Relaxed structures: Sn2TeSe6

In Sn2TeSe6, every Sn atom was replaced by V, Ge, Hf or Pb. Each began in the structure of Sn2TeSe6, and the atoms and the lattice relaxed within its symmetry.

Sn2TeSe6 (P-31m), relaxed in BEEF-vdW (VASP):
{"group": "P-31m", "cell": {"a": 6.82, "c": 6.779}, "sites": [["Se", "6k", 0, 0.3432, 0.2397], ["Sn", "2c", "1/3", "2/3", 0], ["Te", "1a", 0, 0, 0]]}

V2TeSe6 (P-31m), spin-polarized, unstable to distortion according to a learned potential, relaxed in rev-vdW-DF2 (VASP):
{"group": "P-31m", "cell": {"a": 6.436, "c": 5.657}, "sites": [["Se", "6k", 0, 0.363, 0.2621], ["Te", "1a", 0, 0, 0], ["V", "2c", "1/3", "2/3", 0]]}

V2TeSe6 (P-31m), spin-polarized, unstable to distortion according to a learned potential, relaxed in BEEF-vdW (VASP):
{"group": "P-31m", "cell": {"a": 6.509, "c": 5.962}, "sites": [["Se", "6k", 0, 0.3601, 0.2484], ["Te", "1a", 0, 0, 0], ["V", "2c", "1/3", "2/3", 0]]}

Ge2TeSe6 (P-31m), relaxed in rev-vdW-DF2 (VASP):
{"group": "P-31m", "cell": {"a": 6.474, "c": 6.161}, "sites": [["Ge", "2c", "1/3", "2/3", 0], ["Se", "6k", 0, 0.3572, 0.2547], ["Te", "1a", 0, 0, 0]]}

Ge2TeSe6 (P-31m), relaxed in BEEF-vdW (VASP):
{"group": "P-31m", "cell": {"a": 6.552, "c": 6.757}, "sites": [["Ge", "2c", "1/3", "2/3", 0], ["Se", "6k", 0, 0.3584, 0.2308], ["Te", "1a", 0, 0, 0]]}

Hf2TeSe6 (P-31m), relaxed in rev-vdW-DF2 (VASP):
{"group": "P-31m", "cell": {"a": 6.648, "c": 6.109}, "sites": [["Hf", "2c", "1/3", "2/3", 0], ["Se", "6k", 0, 0.3478, 0.2596], ["Te", "1a", 0, 0, 0]]}

Hf2TeSe6 (P-31m), relaxed in BEEF-vdW (VASP):
{"group": "P-31m", "cell": {"a": 6.724, "c": 6.672}, "sites": [["Hf", "2c", "1/3", "2/3", 0], ["Se", "6k", 0, 0.3466, 0.2365], ["Te", "1a", 0, 0, 0]]}

Pb2TeSe6 (P-31m), unstable to distortion according to a learned potential, relaxed in rev-vdW-DF2 (VASP):
{"group": "P-31m", "cell": {"a": 7.321, "c": 5.073}, "sites": [["Pb", "2c", "1/3", "2/3", 0], ["Se", "6k", 0, 0.3334, 0.327], ["Te", "1a", 0, 0, 0]]}

Pb2TeSe6 (P-31m), unstable to distortion according to a learned potential, relaxed in BEEF-vdW (VASP):
{"group": "P-31m", "cell": {"a": 7.375, "c": 5.312}, "sites": [["Pb", "2c", "1/3", "2/3", 0], ["Se", "6k", 0, 0.3254, 0.3145], ["Te", "1a", 0, 0, 0]]}

V2TeSe6 (P-31m), held on the lattice of Sn2TeSe6, spin-polarized, relaxed in r2SCAN+D3(BJ) (VASP):
{"group": "P-31m", "cell": {"a": 6.691, "c": 6.249}, "sites": [["Se", "6k", 0, 0.3552, 0.2248], ["Te", "1a", 0, 0, 0], ["V", "2c", "1/3", "2/3", 0]]}

V2TeSe6 (P-31m), held on the lattice of Sn2TeSe6, spin-polarized, relaxed in rev-vdW-DF2 (VASP):
{"group": "P-31m", "cell": {"a": 6.746, "c": 6.13}, "sites": [["Se", "6k", 0, 0.3638, 0.2302], ["Te", "1a", 0, 0, 0], ["V", "2c", "1/3", "2/3", 0]]}

V2TeSe6 (P-31m), held on the lattice of Sn2TeSe6, spin-polarized, relaxed in BEEF-vdW (VASP):
{"group": "P-31m", "cell": {"a": 6.82, "c": 6.777}, "sites": [["Se", "6k", 0, 0.3602, 0.2072], ["Te", "1a", 0, 0, 0], ["V", "2c", "1/3", "2/3", 0]]}
